Crystal record: Mo2Ti2S3Te5 (P3m1)

This crystal was modelled from Mo2V2S3Te5 (P3m1; itself made from MoTe2 by substitution) by replacing V by Ti.

The geometry is from r2SCAN+rVV10 (our DFT code, 500 eV cutoff) under symmetry constraints. Single-point runs followed with the hybrid HSE06 (our DFT code) and LDA (VASP). Values from rVV10 (our DFT code) follow a separate relaxation.

Computing times, on virtual CPUs of a shared AMD EPYC server
Method | k-points | One run
r2SCAN+rVV10 (our DFT code) | 10×10×1 | 85 s on 1 CPU
r2SCAN+rVV10 (VASP) | 10×10×1 | not given
rVV10 (our DFT code) | 10×10×1 | 49 s on 1 CPU
LDA (VASP) | 10×10×1 | not given
r2SCAN (our DFT code) | 10×10×1 | 49 s on 1 CPU
HSE06 (our DFT code) | 10×10×1 | 3.5 min on 6 CPUs
One run is the wall time to compute the 12-atom cell from scratch, at fixed geometry with those k-points, plus any analysis of its bands, orbitals and charges, which differs between methods.

The formation energy's elemental references include the S8 molecule. HSE06 tends to make a metal's bands too wide and its moments too large, so a GGA is often nearer to measurement. The density of states is a broadened average over interpolated bands, and can be 20% or more from the value at the Fermi level itself.

The crystal is trigonal (P3m1). Its primitive cell in fractional coordinates:
a, b, c = 3.475, 3.475, 26.828 Å; α, β, γ = 90°, 90°, 120°
S 0.3333 0.6667 0.441
S 0.6667 0.3333 0.6852
S 0.3333 0.6667 0.9288
Ti 0.3333 0.6667 0.1189
Ti 0.3333 0.6667 0.6355
Mo 0.6667 0.3333 0.3878
Mo 0.6667 0.3333 0.8757
Te 0.3333 0.6667 0.3189
Te 0.6667 0.3333 0.0498
Te 0.6667 0.3333 0.1883
Te 0.3333 0.6667 0.8068
Te 0.6667 0.3333 0.5633

Property | Method and value
Formation energy (eV/atom) | r2SCAN+rVV10 gives −0.721, rVV10 gives −0.591
Volume per atom (Å³) | r2SCAN+rVV10 gives 23.38, rVV10 gives 24.00
Bulk modulus (GPa) | rVV10 gives 40
Density of states within 0.4 eV of E_F (states/eV per atom) | r2SCAN+rVV10 gives 0.38, HSE06 gives 0.20, rVV10 gives 0.50, LDA gives 0.49
Highest phonon at Γ (cm⁻¹) | rVV10 gives 364

It has no band gap in r2SCAN+rVV10, and the states at the Fermi level are mainly Ti d and Te p. It has none in HSE06 either. VdW-DF2 in the program VASP disagrees on the volume per atom, giving 26.63 Å³.